Monoclinic Fe2S3N from first principles

This crystal was built from FeN2 (Pnnm) by replacing 75% of the N by S in an ordered pattern, then rearranging the S and N atoms into a pattern of space group C2/m.

The geometry is from r2SCAN (our DFT code, 500 eV cutoff) under symmetry constraints. Single-point runs followed with the hybrid HSE12s (our DFT code). Values from PBEsol (our DFT code) follow a separate relaxation.

Computing times, on virtual CPUs of a shared AMD EPYC server
Method | k-points | One run
r2SCAN (our DFT code) | 6×6×6 | 70 s on 1 CPU
r2SCAN (VASP) | 6×6×6 | not given
PBEsol (our DFT code) | 6×6×6 | 39 s on 1 CPU
r2SCAN+rVV10 (our DFT code) | 6×6×6 | 56 s on 1 CPU
HSE12s (our DFT code) | 6×6×6 | 1.7 min on 6 CPUs
HSE06 (our DFT code) | 6×6×6 | 86 s on 6 CPUs
HSE06 (VASP) | 4×4×4 | not given
PBEsol+DMFT (w2dynamics) | 8×8×8 | not given
One run is the wall time to compute the 12-atom cell from scratch, at fixed geometry with those k-points, plus any analysis of its bands, orbitals and charges, which differs between methods. DMFT's k-points and times are for primitive cells, which can have fewer atoms, and one run covers its bands and all the iterations of its loop.

The properties listed below are for a state with no moment on Fe. The formation energy's elemental references include the S8 molecule. HSE12s tends to make a metal's bands too wide and its moments too large, so a GGA is often nearer to measurement. HSE12s is a refit of the screened hybrid HSE06, with more exact exchange of half the range. The density of states is a broadened average over interpolated bands, and can be 20% or more from the value at the Fermi level itself.

data_Fe2S3N
_symmetry_space_group_name_H-M 'C2/m'
_symmetry_Int_Tables_number 12
_cell_length_a 8.569
_cell_length_b 6.367
_cell_length_c 6.742
_cell_angle_alpha 90
_cell_angle_beta 128.93
_cell_angle_gamma 90
loop_
_atom_site_label
_atom_site_fract_x
_atom_site_fract_y
_atom_site_fract_z
S1 0.286 0.2451 0.3789
S2 0.378 0 0.0932
N1 0.105 0 0.8833
Fe1 0 0.2065 0
Fe2 0 0.5 0.5
Fe3 0 0 0.5

At 0 K, the machine-learned potential PET-OMat-S finds no imaginary vibration in a supercell of 48 atoms. In r2SCAN another ordering, of space group Cc, lies 29 meV/atom lower.

Property | Method and value
Formation energy (eV/atom) | r2SCAN gives −0.161, PBEsol gives −0.374
Volume per atom (Å³) | r2SCAN gives 11.92, PBEsol gives 11.49
Density of states within 0.4 eV of E_F (states/eV per atom) | r2SCAN gives 0.37, HSE12s gives 0.06, PBEsol gives 0.39

It has no band gap in r2SCAN, and the states at the Fermi level are mainly Fe d. It has none in HSE12s either. Dynamical mean-field theory (PBEsol+DMFT in w2dynamics; U = 7.2 eV and J = 0.82 eV on Fe d; a static U of 6 eV on N p and 3 eV on S p) describes the paramagnet at 600 K. Such results depend on U and J, and some true Mott insulators stay metals. The paramagnet is a Fermi liquid. It has a mass enhancement of 1.5 and no large unscreened d moment.